Relaxed structures: In2GaAlO6

In In2GaAlO6, one Al atom in 4 was replaced by Zr, Sn or Hg. All runs used one cell of 40 atoms, in which the atoms and the lattice relaxed.

Zr substituting for Al in In2GaAlO6 (R3), 1 in 4, relaxed in PBE:
{"group": "R3", "cell": {"a": 10.588, "c": 14.411}, "sites": [["Al", "9b", 0.1676, 0.8321, 0.4865], ["Ga", "3a", 0, 0, 0.8508], ["Ga", "9b", 0.1719, 0.3449, 0.184], ["In", "3a", 0, 0, 0.3721], ["In", "3a", 0, 0, 0.6408], ["In", "9b", 0.0074, 0.5063, 0.3624], ["In", "9b", 0.1671, 0.3354, 0.9705], ["O", "9b", 0.0093, 0.3583, 0.2413], ["O", "9b", 0.0182, 0.8281, 0.5753], ["O", "9b", 0.0199, 0.8571, 0.2467], ["O", "9b", 0.0232, 0.1827, 0.0836], ["O", "9b", 0.0241, 0.6729, 0.0905], ["O", "9b", 0.148, 0.4779, 0.0898], ["O", "9b", 0.1617, 0.0202, 0.7558], ["O", "9b", 0.1755, 0.691, 0.5762], ["Zr", "3a", 0, 0, 0.1482]]}

Sn substituting for Al in In2GaAlO6 (R3), 1 in 4, relaxed in PBE:
{"group": "R3", "cell": {"a": 10.581, "c": 14.39}, "sites": [["Al", "9b", 0.1674, 0.8319, 0.4865], ["Ga", "3a", 0, 0, 0.8503], ["Ga", "9b", 0.1707, 0.3438, 0.1831], ["In", "3a", 0, 0, 0.372], ["In", "3a", 0, 0, 0.6403], ["In", "9b", 0.007, 0.5065, 0.3628], ["In", "9b", 0.1657, 0.3339, 0.9701], ["O", "9b", 0.0099, 0.3595, 0.2417], ["O", "9b", 0.0172, 0.8272, 0.5752], ["O", "9b", 0.0179, 0.8563, 0.2463], ["O", "9b", 0.0227, 0.1839, 0.0852], ["O", "9b", 0.0241, 0.6724, 0.09], ["O", "9b", 0.1477, 0.4777, 0.0894], ["O", "9b", 0.1614, 0.0201, 0.7556], ["O", "9b", 0.1761, 0.6914, 0.5761], ["Sn", "3a", 0, 0, 0.1507]]}

Hg substituting for Al in In2GaAlO6 (R3), 1 in 4, spin-polarized, relaxed in PBE:
{"group": "R3", "cell": {"a": 10.605, "c": 14.317}, "sites": [["Al", "9b", 0.1667, 0.8329, 0.486], ["Ga", "3a", 0, 0, 0.8508], ["Ga", "9b", 0.1705, 0.3437, 0.1828], ["Hg", "3a", 0, 0, 0.1408], ["In", "3a", 0, 0, 0.3629], ["In", "3a", 0, 0, 0.6395], ["In", "9b", 0.0081, 0.5071, 0.3627], ["In", "9b", 0.165, 0.3342, 0.9688], ["O", "9b", 0.0106, 0.361, 0.2412], ["O", "9b", 0.0173, 0.8275, 0.5762], ["O", "9b", 0.0209, 0.6715, 0.0919], ["O", "9b", 0.0215, 0.8509, 0.2522], ["O", "9b", 0.0272, 0.2037, 0.0837], ["O", "9b", 0.1519, 0.4838, 0.09], ["O", "9b", 0.1608, 0.0205, 0.7557], ["O", "9b", 0.1773, 0.6919, 0.5776]]}
